Hf3W3Ti2C4 (P3m1)

Hf3W3Ti2C4 was built from Hf3W3Al2C4 (P3m1; itself made from Ta3AlC2 by substitution) by replacing Al by Ti.

How was it computed?
The geometry is from PBEsol (VASP, 520 eV cutoff) under symmetry constraints. Single-point runs followed with SCAN (VASP). Values from the machine-learned potential SevenNet-l3i5 follow a separate relaxation.

Computing times, on virtual CPUs of a shared server
Method | k-points | One run
PBEsol (VASP) | 12×12×2 | 3.1 min on 4 CPUs
SCAN (VASP) | 12×12×2 | 24 min on 4 CPUs
SevenNet-l3i5 | n/a | under 1 s on 1 CPU
One run is the wall time to compute the 12-atom cell from scratch, at fixed geometry with those k-points, plus any analysis of its bands, orbitals and charges, which differs between methods.

The density of states is a broadened average over interpolated bands, and can be 20% or more from the value at the Fermi level itself. The formation energy's elemental references include diamond-cubic C.

Where are the atoms?
The crystal is trigonal (P3m1). Its primitive cell in extended XYZ format, in Å:
12
Lattice="1.5527 -2.6894 0 -3.1055 0 0 0 0 -19.7213" pbc="T T T"
C 0 -1.793 -10.985
C 0 -1.793 -18.519
C -1.553 -0.896 -8.467
C -1.553 -0.896 -1.294
Ti 0 0 -14.758
Ti 0 0 -5.03
Hf -1.553 -0.896 -17.239
Hf -1.553 -0.896 -12.366
Hf 0 -1.793 -2.596
W 0 -1.793 -7.398
W 0 0 -9.772
W 0 0 -0.043

What does the calculation predict?
Method | Formation energy (eV/atom) | Volume per atom (Å³) | Density of states within 0.4 eV of E_F (states/eV per atom)
PBEsol | −0.236 | 13.73 | 0.73
SevenNet-l3i5 | −0.222 | 14.28 | n/a
SCAN | n/a | n/a | 0.67

It has no band gap in PBEsol, and the states at the Fermi level are mainly Ti d and W d.

What is known of its stability?
At 0 K, SevenNet-l3i5 finds it unstable, with imaginary vibration at the zone centre (down to 54i cm⁻¹).